Relaxed structures: TaS2

In TaS2, one S atom in 16 was replaced by O, Sb or I. All runs used one cell of 24 atoms, in which the atoms and the lattice relaxed.

O substituting for S in TaS2 (P63/mmc), 1 in 16, relaxed in r2SCAN+D3(BJ):
{"group": "P3m1", "cell": {"a": 6.597, "c": 12.098}, "sites": [["O", "1a", 0, 0, 0.1594], ["S", "1a", 0, 0, 0.3865], ["S", "1c", "2/3", "1/3", 0.6245], ["S", "1c", "2/3", "1/3", 0.8745], ["S", "3d", 0.1673, 0.3345, 0.881], ["S", "3d", 0.169, 0.3379, 0.6211], ["S", "3d", 0.5024, 0.0049, 0.1176], ["S", "3d", 0.503, 0.006, 0.3711], ["Ta", "1b", "1/3", "2/3", 0.2452], ["Ta", "1b", "1/3", "2/3", 0.7525], ["Ta", "3d", 0.3133, 0.1566, 0.245], ["Ta", "3d", 0.3218, 0.1609, 0.75]]}

O substituting for S in TaS2 (P63/mmc), 1 in 16, relaxed in rVV10:
{"group": "P3m1", "cell": {"a": 6.678, "c": 12.139}, "sites": [["O", "1a", 0, 0, 0.1588], ["S", "1a", 0, 0, 0.3876], ["S", "1c", "2/3", "1/3", 0.6216], ["S", "1c", "2/3", "1/3", 0.8773], ["S", "3d", 0.1666, 0.3331, 0.8824], ["S", "3d", 0.1685, 0.337, 0.6199], ["S", "3d", 0.5021, 0.0041, 0.1158], ["S", "3d", 0.5028, 0.0056, 0.3728], ["Ta", "1b", "1/3", "2/3", 0.245], ["Ta", "1b", "1/3", "2/3", 0.7529], ["Ta", "3d", 0.3151, 0.1575, 0.2448], ["Ta", "3d", 0.3259, 0.1629, 0.7499]]}

Sb substituting for S in TaS2 (P63/mmc), 1 in 16, relaxed in r2SCAN+D3(BJ):
{"group": "P3m1", "cell": {"a": 6.633, "c": 12.099}, "sites": [["S", "1a", 0, 0, 0.3822], ["S", "1c", "2/3", "1/3", 0.6179], ["S", "1c", "2/3", "1/3", 0.8826], ["S", "3d", 0.0004, 0.5002, 0.126], ["S", "3d", 0.1642, 0.3285, 0.8764], ["S", "3d", 0.1653, 0.3306, 0.623], ["S", "3d", 0.502, 0.004, 0.3819], ["Sb", "1a", 0, 0, 0.0759], ["Ta", "1b", "1/3", "2/3", 0.2537], ["Ta", "1b", "1/3", "2/3", 0.7501], ["Ta", "3d", 0.3273, 0.1637, 0.2557], ["Ta", "3d", 0.3464, 0.1732, 0.7496]]}

Sb substituting for S in TaS2 (P63/mmc), 1 in 16, relaxed in rVV10:
{"group": "P3m1", "cell": {"a": 6.714, "c": 12.326}, "sites": [["S", "1a", 0, 0, 0.3854], ["S", "1c", "2/3", "1/3", 0.6164], ["S", "1c", "2/3", "1/3", 0.8792], ["S", "3d", 0.0004, 0.5002, 0.1288], ["S", "3d", 0.1653, 0.3305, 0.62], ["S", "3d", 0.1656, 0.3312, 0.8732], ["S", "3d", 0.5018, 0.0036, 0.3846], ["Sb", "1a", 0, 0, 0.078], ["Ta", "1b", "1/3", "2/3", 0.2561], ["Ta", "1b", "1/3", "2/3", 0.7461], ["Ta", "3d", 0.3277, 0.1638, 0.2594], ["Ta", "3d", 0.344, 0.172, 0.747]]}

I substituting for S in TaS2 (P63/mmc), 1 in 16, relaxed in r2SCAN+D3(BJ):
{"group": "P3m1", "cell": {"a": 6.683, "c": 12.402}, "sites": [["I", "1a", 0, 0, 0.1013], ["S", "1a", 0, 0, 0.3701], ["S", "1c", "2/3", "1/3", 0.6166], ["S", "1c", "2/3", "1/3", 0.8739], ["S", "3d", 0.0037, 0.5018, 0.3864], ["S", "3d", 0.0037, 0.5018, 0.1335], ["S", "3d", 0.1645, 0.3291, 0.6208], ["S", "3d", 0.1665, 0.333, 0.8667], ["Ta", "1b", "1/3", "2/3", 0.261], ["Ta", "1b", "1/3", "2/3", 0.7422], ["Ta", "3d", 0.3455, 0.1728, 0.7444], ["Ta", "3d", 0.3562, 0.1781, 0.2598]]}

I substituting for S in TaS2 (P63/mmc), 1 in 16, relaxed in rVV10:
{"group": "P3m1", "cell": {"a": 6.77, "c": 12.451}, "sites": [["I", "1a", 0, 0, 0.0992], ["S", "1a", 0, 0, 0.371], ["S", "1c", "2/3", "1/3", 0.6159], ["S", "1c", "2/3", "1/3", 0.875], ["S", "3d", 0.0035, 0.5018, 0.132], ["S", "3d", 0.0038, 0.5019, 0.388], ["S", "3d", 0.1647, 0.3293, 0.6191], ["S", "3d", 0.1669, 0.3338, 0.8683], ["Ta", "1b", "1/3", "2/3", 0.261], ["Ta", "1b", "1/3", "2/3", 0.7419], ["Ta", "3d", 0.3436, 0.1718, 0.7446], ["Ta", "3d", 0.3565, 0.1783, 0.26]]}
